Relaxed structures: Ag

Films of Ag with (001) faces were cut to different thicknesses. Each has the bulk's composition, and bare surfaces. The in-plane lattice was held at the bulk's, and all atoms relaxed.

The (001) surface of Ag (Fm-3m), 14.2 Å film, relaxed in PBEsol (VASP):
7
Lattice="2.8645 0 0 0 2.8645 0 0 0 25.1536" pbc="T T F"
Ag 1.432 1.432 6.506
Ag 0 0 8.5
Ag 1.432 1.432 10.539
Ag 0 0 12.577
Ag 1.432 1.432 14.614
Ag 0 0 16.654
Ag 1.432 1.432 18.648

The (001) surface of Ag (Fm-3m), 18.2 Å film, relaxed in PBEsol (VASP):
9
Lattice="2.8645 0 0 0 2.8645 0 0 0 29.2049" pbc="T T F"
Ag 1.432 1.432 6.523
Ag 0 0 8.507
Ag 1.432 1.432 10.542
Ag 0 0 12.573
Ag 1.432 1.432 14.602
Ag 0 0 16.632
Ag 1.432 1.432 18.663
Ag 0 0 20.698
Ag 1.432 1.432 22.681
